Trigonal Sc4Al3N7 from first principles

The starting structure is that of ScN (Fm-3m), with 3/7 of the Sc replaced by Al in one ordered arrangement.

How was it computed?
r2SCAN: meta-GGA DFT (VASP), gave the structure
PET-OMat-S: machine-learned potential, relaxed for itself

Computing times, on virtual CPUs of a shared Intel Xeon server
Method | k-points | One run
r2SCAN (VASP) | 9×9×9 | 4.9 min on 16 CPUs
PET-OMat-S | n/a | under 1 s on 1 CPU
One run is the wall time to compute the 14-atom cell from scratch, at fixed geometry with those k-points, plus any analysis of its bands, orbitals and charges, which differs between methods.

Where are the atoms?
data_Sc4Al3N7
_symmetry_space_group_name_H-M 'R-3m'
_symmetry_Int_Tables_number 166
_cell_length_a 3.058
_cell_length_b 3.058
_cell_length_c 52.297
_cell_angle_alpha 90
_cell_angle_beta 90
_cell_angle_gamma 120
loop_
_atom_site_label
_atom_site_fract_x
_atom_site_fract_y
_atom_site_fract_z
N1 0 0 0.3549
N2 0 0 0.0723
N3 0 0 0.2102
N4 0 0 0.5
Al1 0 0 0
Al2 0 0 0.1445
Sc1 0 0 0.2864
Sc2 0 0 0.431

Sc has 6 N at 2.21 Å; Al has 6 N at 2.09 to 2.11 Å.

What does the calculation predict?
Method | Formation energy (eV/atom) | Bulk modulus (GPa)
r2SCAN | −1.818 | n/a
PET-OMat-S | −1.594 | 215

What is known of its stability?
At 0 K, PET-OMat-S finds no imaginary vibration in a supercell of 56 atoms.